HfGa12 (Fm-3m)

This crystal was built from HfB12 (Fm-3m) by replacing B by Ga.

The geometry is from r2SCAN (VASP, 520 eV cutoff) under symmetry constraints. Values from PBEsol (VASP) follow a separate relaxation.

Computing times, on virtual CPUs of a shared Intel Xeon server
Method | k-points | One run
r2SCAN (VASP) | 6×6×6 | 3.6 min on 8 CPUs
PBEsol (VASP) | 6×6×6 | 3.2 min on 2 CPUs
rSCAN (VASP) | 6×6×6 | 10 min on 2 CPUs
SCAN+rVV10 (VASP) | 6×6×6 | 3.8 min on 16 CPUs
HSE06 (VASP) | 6×6×6 | 63 min on 16 CPUs
One run is the wall time to compute the 13-atom cell from scratch, at fixed geometry with those k-points, plus any analysis of its bands, orbitals and charges, which differs between methods. HSE06 (VASP) takes its exact exchange from every second k-point along each axis.

A machine-learned potential finds that this structure, once disturbed, distorts and gains at least 382 meV per atom. Optical values are for the mean permittivity over polarisations, from direct transitions, broadened by 0.1 eV or more, and lack excitons, local fields and phonons. They have a k-mesh of their own (8×8×8), which can leave them a few per cent off. Free electrons have Gaussian fillings of 0.2 eV here, and an assumed damping of 0.1 eV. In tests on known metals, the reflectance of orange or red light was typically 5 points off, but up to 30 in coloured ones such as copper and gold. In tests on known crystals, the index and extinction at 193 nm were typically 0.1 off, and at times 0.6.

The crystal is cubic (Fm-3m). Its primitive cell in extended XYZ format, in Å:
13
Lattice="0 5.2357 5.2357 5.2357 0 5.2357 5.2357 5.2357 0" pbc="T T T"
Ga 5.236 7.026 7.026
Ga 5.236 3.445 3.445
Ga 3.445 5.236 7.026
Ga 7.026 5.236 3.445
Ga 5.236 3.445 7.026
Ga 5.236 7.026 3.445
Ga 7.026 5.236 7.026
Ga 3.445 5.236 3.445
Ga 7.026 3.445 5.236
Ga 3.445 7.026 5.236
Ga 7.026 7.026 5.236
Ga 3.445 3.445 5.236
Hf 0 0 0

Property | Method and value
Formation energy (eV/atom) | r2SCAN gives 0.340, PBEsol gives 0.352
Volume per atom (Å³) | r2SCAN gives 22.08, PBEsol gives 22.00
Reflectance at 589 nm (%) | r2SCAN gives 65.6, PBEsol gives 67.4
Refractive index at 589 nm | r2SCAN gives 3.79, PBEsol gives 3.19
Extinction coefficient at 193 nm | r2SCAN gives 2.17, PBEsol gives 2.07

It has no band gap in r2SCAN, and the states at the Fermi level are mainly Hf d and Ga p. It has none in HSE06 either. In GPAW, PBEsol gives a volume per atom of 22.45 Å³ (while in VASP it gives 22.00 Å³).

At 0 K, the machine-learned potential PET-OMAD-S finds it unstable against strain. In r2SCAN it is unstable against its elements.